Relaxed structures: MoCuAl4

In MoCuAl4, every Mo atom was replaced by Ti, Ta or W. Each began in the structure of MoCuAl4, and the atoms and the lattice relaxed within its symmetry.

MoCuAl4 (P4/mmm), relaxed in LDA (GPAW):
{"group": "P4/mmm", "cell": {"a": 3.917, "c": 6.446}, "sites": [["Al", "4i", 0, 0.5, 0.2327], ["Cu", "1c", 0.5, 0.5, 0], ["Mo", "1b", 0, 0, 0.5]]}

TiCuAl4 (P4/mmm), relaxed in PBEsol (our DFT code):
{"group": "P4/mmm", "cell": {"a": 3.99, "c": 6.68}, "sites": [["Al", "4i", 0, 0.5, 0.2208], ["Cu", "1c", 0.5, 0.5, 0], ["Ti", "1b", 0, 0, 0.5]]}

TiCuAl4 (P4/mmm), relaxed in LDA (GPAW):
{"group": "P4/mmm", "cell": {"a": 3.96, "c": 6.594}, "sites": [["Al", "4i", 0, 0.5, 0.2215], ["Cu", "1c", 0.5, 0.5, 0], ["Ti", "1b", 0, 0, 0.5]]}

TiCuAl4 (P4/mmm), relaxed in r2SCAN+SOC (our DFT code):
{"group": "P4/mmm", "cell": {"a": 3.997, "c": 6.74}, "sites": [["Al", "4i", 0, 0.5, 0.2179], ["Cu", "1c", 0.5, 0.5, 0], ["Ti", "1b", 0, 0, 0.5]]}

TaCuAl4 (P4/mmm), relaxed in PBEsol (our DFT code):
{"group": "P4/mmm", "cell": {"a": 3.966, "c": 6.73}, "sites": [["Al", "4i", 0, 0.5, 0.2213], ["Cu", "1c", 0.5, 0.5, 0], ["Ta", "1b", 0, 0, 0.5]]}

TaCuAl4 (P4/mmm), relaxed in LDA (GPAW):
{"group": "P4/mmm", "cell": {"a": 3.941, "c": 6.654}, "sites": [["Al", "4i", 0, 0.5, 0.2215], ["Cu", "1c", 0.5, 0.5, 0], ["Ta", "1b", 0, 0, 0.5]]}

TaCuAl4 (P4/mmm), relaxed in r2SCAN+SOC (our DFT code):
{"group": "P4/mmm", "cell": {"a": 3.966, "c": 6.786}, "sites": [["Al", "4i", 0, 0.5, 0.2192], ["Cu", "1c", 0.5, 0.5, 0], ["Ta", "1b", 0, 0, 0.5]]}

WCuAl4 (P4/mmm), relaxed in PBEsol (our DFT code):
{"group": "P4/mmm", "cell": {"a": 3.947, "c": 6.521}, "sites": [["Al", "4i", 0, 0.5, 0.2318], ["Cu", "1c", 0.5, 0.5, 0], ["W", "1b", 0, 0, 0.5]]}

WCuAl4 (P4/mmm), relaxed in LDA (GPAW):
{"group": "P4/mmm", "cell": {"a": 3.918, "c": 6.462}, "sites": [["Al", "4i", 0, 0.5, 0.2317], ["Cu", "1c", 0.5, 0.5, 0], ["W", "1b", 0, 0, 0.5]]}

WCuAl4 (P4/mmm), relaxed in r2SCAN+SOC (our DFT code):
{"group": "P4/mmm", "cell": {"a": 3.954, "c": 6.539}, "sites": [["Al", "4i", 0, 0.5, 0.2303], ["Cu", "1c", 0.5, 0.5, 0], ["W", "1b", 0, 0, 0.5]]}
